Computed properties of Sn2GeCSi8 (Cm)

This crystal was derived from SnGeSi4 (Cm; itself made from Si by substitution) by replacing 50% of the Ge by C in an ordered pattern.

VASP relaxed the cell in r2SCAN, with PBE PAW potentials (C, Si, Ge_d, Sn_d), a 520 eV cutoff, Gaussian smearing of 0.1 eV. A copy was also relaxed with the machine-learned potential PET-OMat-S.

Computing times, on virtual CPUs of a shared server
Method | k-points | One run
r2SCAN (VASP) | 8×8×2 | not given
r2SCAN (GPAW) | 8×8×2 | 3.1 min on 8 CPUs
LAK (VASP) | 8×8×2 | not given
PET-OMat-S | n/a | under 1 s on 1 CPU
One run is the wall time to compute the 12-atom cell from scratch, at fixed geometry with those k-points, plus any analysis of its bands, orbitals and charges, which differs between methods.

The density of states is a broadened average over interpolated bands, and can be 20% or more from the value at the Fermi level itself. The formation energy's elemental references include diamond-cubic C.

The crystal is monoclinic (Cm). Its primitive cell in extended XYZ format, in Å:
12
Lattice="-5.4597 -1.9061 -0.0032 -5.4597 1.9061 -0.0032 0.3574 0 -12.5944" pbc="T T T"
Si -8.092 0 -7.081
Si -7.934 0 -11.902
Si -2.651 0 -0.686
Si -6.026 0 -8.236
Si -5.958 0 -10.584
Si -10.398 0 -7.396
Si -10.77 0 -5.048
Si -0.42 0 -1.158
C -4.594 0 -4.466
Ge -10.269 0 -11.44
Sn -2.499 0 -5.341
Sn -4.677 0 -2.275

At 0 K, PET-OMat-S finds no imaginary vibration in a supercell of 48 atoms. In r2SCAN it is unstable against its elements.

Method | Formation energy (eV/atom) | Volume per atom (Å³) | Bulk modulus (GPa) | Density of states within 0.4 eV of E_F (states/eV per atom)
r2SCAN | 0.347 | 21.84 | n/a | 0.08
PET-OMat-S | 0.322 | 22.28 | 67 | n/a

It has no band gap in r2SCAN, and the states at the Fermi level are mainly Si p and Sn p.